Crystal record: Cu2NI (I-4m2)

This crystal was derived from Cu2NCl (C2; itself made from CuO by substitution) by replacing Cl by I.

Quantum ESPRESSO relaxed the cell in LDA, with GBRV 1.5 ultrasoft LDA pseudopotentials, cutoffs of 45 Ry for the orbitals and 360 Ry for the density, and Gaussian smearing of 0.1 eV. A copy was also relaxed with the machine-learned potential PET-MAD-S 1.6.

Computing times, on virtual CPUs of a shared server
Method | k-points | One run
LDA (Quantum ESPRESSO) | 13×13×7 | 2.1 min on 6 CPUs
r2SCAN+D3(BJ) (VASP) | 13×13×7 | not given
PET-MAD-S 1.6 | n/a | under 1 s on 1 CPU
One run is the wall time to compute the 4-atom cell from scratch, at fixed geometry with those k-points, plus any analysis of its bands, orbitals and charges, which differs between methods.

An atom moved by 0.9 Å as the cell relaxed, so its bonds may not be those that it was built with. The cell's proportions changed by 56% as it relaxed. The density of states is a broadened average over interpolated bands, and can be 20% or more from the value at the Fermi level itself. The formation energy's elemental references include the I2 molecule. The Fermi velocity is from interpolated bands, which at times puts it 10 to 20% too low.

Property | LDA | PET-MAD-S 1.6
Formation energy (eV/atom) | 0.156 | 0.343
Volume per atom (Å³) | 18.57 | 19.83
Bulk modulus (GPa) | n/a | 74
Density of states at E_F (states/eV per atom) | 0.66 | n/a
Highest phonon at Γ (cm⁻¹) | n/a | 716
Mean Fermi velocity (10⁵ m/s) | 3.5 | n/a

It has no band gap in LDA, and the states at the Fermi level are mainly I p and Cu d.

At 0 K, local-orbital PBE in the program SIESTA finds no imaginary vibration at the zone centre. In LDA it is unstable against its elements.

The crystal is tetragonal (I-4m2). Its primitive cell in POSCAR format:
Cu2NI
1.0
2.4407 -2.497 0.5273
2.4407 2.497 0.5273
1.1831 0 6.3483
N I Cu
1 1 2
Direct
0.5625 0.4375 0
0.3125 0.6875 0.5
0.5286 0.9036 0.0679
0.0964 0.4714 0.9321